Crystal record: Ba2TiWO6 (P4/mmm)

This crystal was built from Ba2TiMoO6 (P4/mmm; itself made from BaTiO3 by substitution) by replacing Mo by W.

Method
We optimised the atoms and lattice with plane-wave PBE in VASP, keeping the symmetry. For comparison we relaxed it with the machine-learned potential SevenNet-l3i5.

Computing times, on virtual CPUs of a shared server
Method | k-points | One run
PBE (VASP) | 8×8×4 | 2.1 min on 2 CPUs
LAK (VASP) | 8×8×4 | 2.1 min on 8 CPUs
SevenNet-l3i5 | n/a | under 1 s on 1 CPU
One run is the wall time to compute the 10-atom cell from scratch, at fixed geometry with those k-points, plus any analysis of its bands, orbitals and charges, which differs between methods.

A machine-learned potential finds that this structure, once disturbed, distorts and gains at least 6 meV per atom. The density of states is a broadened average over interpolated bands, and can be 20% or more from the value at the Fermi level itself.

Structure
The crystal is tetragonal (P4/mmm). Its primitive cell in POSCAR format:
Ba2TiWO6
1.0
-4.0397 0 0
0 -4.0397 0
0 0 8.1287
O Ti W Ba
6 1 1 2
Direct
0.5 0 0
0 0.5 0
0 0 0.2517
0.5 0 0.5
0 0.5 0.5
0 0 0.7483
0 0 0
0 0 0.5
0.5 0.5 0.2397
0.5 0.5 0.7603

Stability
At 0 K, SevenNet-l3i5 finds it unstable, with imaginary vibration at the zone centre (down to 226i cm⁻¹).

Properties
Property | Method and value
Formation energy (eV/atom) | PBE gives −2.777
Volume per atom (Å³) | PBE gives 13.27, SevenNet-l3i5 gives 13.86
Bulk modulus (GPa) | SevenNet-l3i5 gives 156
Density of states at E_F (states/eV per atom) | PBE gives 0.28

It has no band gap in PBE, and the states at the Fermi level are mainly W d and Ti d.